Relaxed structures: Hf2N2O

The crystal structure of Hf2N2O was changed from C2/c to C2/m or P21/m. The composition was held, and the atoms and the lattice relaxed within each structure's symmetry.

Hf2N2O (P21/m), relaxed in r2SCAN (VASP):
{"group": "P2_1/m", "cell": {"a": 4.243, "b": 3.419, "c": 8.628, "beta": 100.42}, "sites": [["Hf", "2e", 0.2103, 0.75, 0.8932], ["Hf", "2e", 0.3783, 0.75, 0.3297], ["N", "2e", 0.1678, 0.25, 0.7505], ["N", "2e", 0.2846, 0.25, 0.0962], ["O", "2e", 0.3157, 0.25, 0.4377]]}

Hf2N2O (P21/m), relaxed in PBEsol (VASP):
{"group": "P2_1/m", "cell": {"a": 4.25, "b": 3.396, "c": 8.544, "beta": 100.76}, "sites": [["Hf", "2e", 0.2097, 0.75, 0.894], ["Hf", "2e", 0.3795, 0.75, 0.3282], ["N", "2e", 0.1662, 0.25, 0.7501], ["N", "2e", 0.2859, 0.25, 0.0976], ["O", "2e", 0.3123, 0.25, 0.4389]]}
